Relaxed structures: NaH2N

In NaH2N, one N atom in 8 was replaced by C or O. All runs used one cell of 32 atoms, in which the atoms and the lattice relaxed.

NaH2N (Fddd), relaxed in PBE (GPAW):
{"group": "Fddd", "origin": 2, "cell": {"a": 8.421, "b": 8.726, "c": 11.025}, "sites": [["H", "32h", 0.0694, 0.3242, 0.8146], ["N", "16e", 0.1034, 0.375, 0.375], ["Na", "16g", 0.125, 0.125, 0.2617]]}

NaH2N (Fddd), relaxed in r2SCAN (VASP) (doubtful: it relaxed to a cell whose proportions differ from the given one's by over 8%):
{"group": "Fddd", "origin": 2, "cell": {"a": 7.865, "b": 8.909, "c": 10.33}, "sites": [["H", "32h", 0.0519, 0.3376, 0.8054], ["N", "16e", 0.1154, 0.375, 0.375], ["Na", "16g", 0.125, 0.125, 0.2681]]}

C substituting for N in NaH2N (Fddd), 1 in 8, spin-polarized, relaxed in PBE (GPAW):
32
Lattice="4.4023 -3.3652 -4.4158 -4.3634 3.3355 -4.3575 5.1781 6.7739 0" pbc="T T T"
H 4.571 2.45 -7.063
H 0.68 4.016 -6.847
Na 2.311 0.914 -6.595
Na 2.935 5.834 -6.608
H 6.6 5.138 -6.161
H -1.353 1.623 -6.118
H 7.513 1.809 -4.85
H 0.538 1.743 -4.85
H -2.247 5.002 -4.799
H 4.701 5.007 -4.825
Na 3.792 2.478 -4.483
Na 3.231 -2.412 -4.389
N 1.451 1.858 -4.387
Na -3.136 2.455 -4.384
N 3.774 4.897 -4.387
Na 1.435 4.28 -4.291
H 5.456 -0.886 -3.974
H 1.58 0.946 -3.924
H 3.637 5.82 -3.948
H -0.187 7.695 -3.923
H 1.96 -0.909 -2.656
H 3.266 7.687 -2.613
C 4.818 1.741 -2.208
N -2.051 1.839 -2.179
Na 0.315 2.44 -2.178
Na 4.898 4.333 -2.166
N 0.293 4.905 -2.179
N 7.267 4.944 -2.208
H 3.736 1.68 -1.926
H 1.204 5.024 -1.71
N 1.19 1.557 0
N 4.039 5.284 0

C substituting for N in NaH2N (Fddd), 1 in 8, spin-polarized, relaxed in r2SCAN (VASP) (doubtful: it relaxed to a cell whose proportions differ from the given one's by over 8%):
32
Lattice="4.0285 -3.0795 -4.5279 -4.0298 3.0804 -4.5263 4.7797 6.2527 0" pbc="T T T"
H 4.213 2.518 -7.13
Na 2.049 0.95 -6.834
Na 2.768 5.327 -6.834
H 0.543 3.483 -6.706
H -1.099 1.542 -6.486
H 5.877 4.722 -6.491
H 0.303 1.575 -4.87
H -1.93 4.698 -4.929
H 6.708 1.628 -4.829
H 4.515 4.714 -4.845
Na 3.582 2.26 -4.592
Na 2.847 -2.129 -4.528
N 1.265 1.657 -4.527
Na -2.803 2.19 -4.526
Na 1.239 4.051 -4.462
N 3.543 4.636 -4.527
H 1.439 0.706 -4.184
H 3.363 5.594 -4.209
H -0.19 6.901 -4.225
H 5.038 -0.629 -4.125
H 1.775 -0.655 -2.569
H 3.014 6.911 -2.563
H 3.218 1.439 -2.348
C 4.327 1.485 -2.264
N -1.953 1.621 -2.263
N 0.359 4.645 -2.263
N 6.735 4.636 -2.264
Na 0.377 2.228 -2.22
Na 4.413 4.069 -2.22
H 1.324 4.727 -1.924
N 1.161 1.519 0
N 3.658 4.785 0
